Computed properties of HfTiSn2S8 (C2/m)

This crystal was derived from TiSnS4 (Imma; itself made from SnS2 by substitution) by replacing 50% of the Ti by Hf in an ordered pattern.

PBE: plane-wave DFT (GPAW), gave the structure
PBE0: hybrid DFT (VASP), at the PBE geometry
MACE-MPA-0: machine-learned potential, relaxed for itself

Computing times, on virtual CPUs of a shared server
Method | k-points | One run
PBE (GPAW) | 5×5×5 | 4 min on 8 CPUs
r2SCAN (VASP) | 5×5×5 | not given
PBE0 (VASP) | 3×3×3 | not given
MACE-MPA-0 | n/a | under 1 s on 1 CPU
One run is the wall time to compute the 12-atom cell from scratch, at fixed geometry with those k-points, plus any analysis of its bands, orbitals and charges, which differs between methods.

The formation energy's elemental references include the S8 molecule.

The crystal is monoclinic (C2/m). Its primitive cell in POSCAR format:
HfTiSn2S8
1.0
3.708 -5.3025 -3.6545
-3.708 -5.2066 3.5111
-3.708 5.2066 -3.5111
S Hf Ti Sn
8 1 1 2
Direct
0.2363 0.7384 0.4979
0.7468 0.7475 0.9994
0.7582 0.7343 0.4944
0.7582 0.2638 0.024
0.7637 0.2616 0.5021
0.2532 0.2525 0.0006
0.2418 0.2657 0.5056
0.2418 0.7362 0.976
0.5 0.5 0
0 0.5 0.5
0 0.5 0
0 0 0.5

Hf has 6 S at 2.55 to 2.60 Å; Ti has 6 S at 2.45 to 2.51 Å; Sn has 6 S at 2.57 to 2.64 Å.

Property | Method and value
Band gap (eV) | PBE gives 0.13, PBE0 gives 1.55
Formation energy (eV/atom) | PBE gives −0.851, MACE-MPA-0 gives −0.873
Volume per atom (Å³) | PBE gives 23.26, MACE-MPA-0 gives 22.96
Bulk modulus (GPa) | MACE-MPA-0 gives 46
Shear modulus (GPa) | MACE-MPA-0 gives 24

The PBE gap is so narrow that the bands may be crossed or inverted.

At 0 K, local-orbital PBEsol in the program SIESTA finds it unstable, with imaginary vibration at the zone centre (down to 62i cm⁻¹).